Relaxed structures: KLaTi2O6

A uniaxial stress strained KLaTi2O6 along [001]. Positive strain is tensile. The atoms and the rest of the lattice relaxed, so that the only stress is the imposed one.

KLaTi2O6 (Pmm2), -2.4% uniaxial strain along [001], relaxed in PBE (VASP):
{"group": "Pmm2", "cell": {"a": 3.94, "b": 7.903, "c": 3.905}, "sites": [["K", "1c", 0.5, 0, 0.4248], ["La", "1d", 0.5, 0.5, 0.4183], ["O", "1a", 0, 0, 0.9292], ["O", "1b", 0, 0.5, 0.9379], ["O", "2g", 0, 0.2707, 0.4327], ["O", "2h", 0.5, 0.2711, 0.9321], ["Ti", "2g", 0, 0.2434, 0.9201]]}

KLaTi2O6 (Pmm2), -1.2% uniaxial strain along [001], relaxed in PBE (VASP):
{"group": "Pmm2", "cell": {"a": 3.933, "b": 7.879, "c": 3.953}, "sites": [["K", "1c", 0.5, 0, 0.4205], ["La", "1d", 0.5, 0.5, 0.4043], ["O", "1a", 0, 0, 0.9303], ["O", "1b", 0, 0.5, 0.9512], ["O", "2g", 0, 0.2711, 0.4392], ["O", "2h", 0.5, 0.2709, 0.9368], ["Ti", "2g", 0, 0.2438, 0.9109]]}

KLaTi2O6 (Pmm2), +1.2% uniaxial strain along [001], relaxed in PBE (VASP):
{"group": "Pmm2", "cell": {"a": 3.919, "b": 7.836, "c": 4.049}, "sites": [["K", "1c", 0.5, 0, 0.4145], ["La", "1d", 0.5, 0.5, 0.386], ["O", "1a", 0, 0, 0.93], ["O", "1b", 0, 0.5, 0.967], ["O", "2g", 0, 0.2724, 0.4482], ["O", "2h", 0.5, 0.2703, 0.9423], ["Ti", "2g", 0, 0.2445, 0.9007]]}

KLaTi2O6 (Pmm2), +2.4% uniaxial strain along [001], relaxed in PBE (VASP):
{"group": "Pmm2", "cell": {"a": 3.912, "b": 7.817, "c": 4.097}, "sites": [["K", "1c", 0.5, 0, 0.4115], ["La", "1d", 0.5, 0.5, 0.3782], ["O", "1a", 0, 0, 0.9293], ["O", "1b", 0, 0.5, 0.9732], ["O", "2g", 0, 0.2732, 0.4525], ["O", "2h", 0.5, 0.2698, 0.9447], ["Ti", "2g", 0, 0.2448, 0.8967]]}

KLaTi2O6 (Pmm2), +2.4% uniaxial strain along [001], other dimensions held, relaxed in PBE (VASP):
{"group": "Pmm2", "cell": {"a": 3.926, "b": 7.856, "c": 4.097}, "sites": [["K", "1c", 0.5, 0, 0.4113], ["La", "1d", 0.5, 0.5, 0.376], ["O", "1a", 0, 0, 0.9284], ["O", "1b", 0, 0.5, 0.9739], ["O", "2g", 0, 0.2732, 0.4532], ["O", "2h", 0.5, 0.2699, 0.9453], ["Ti", "2g", 0, 0.2446, 0.8967]]}
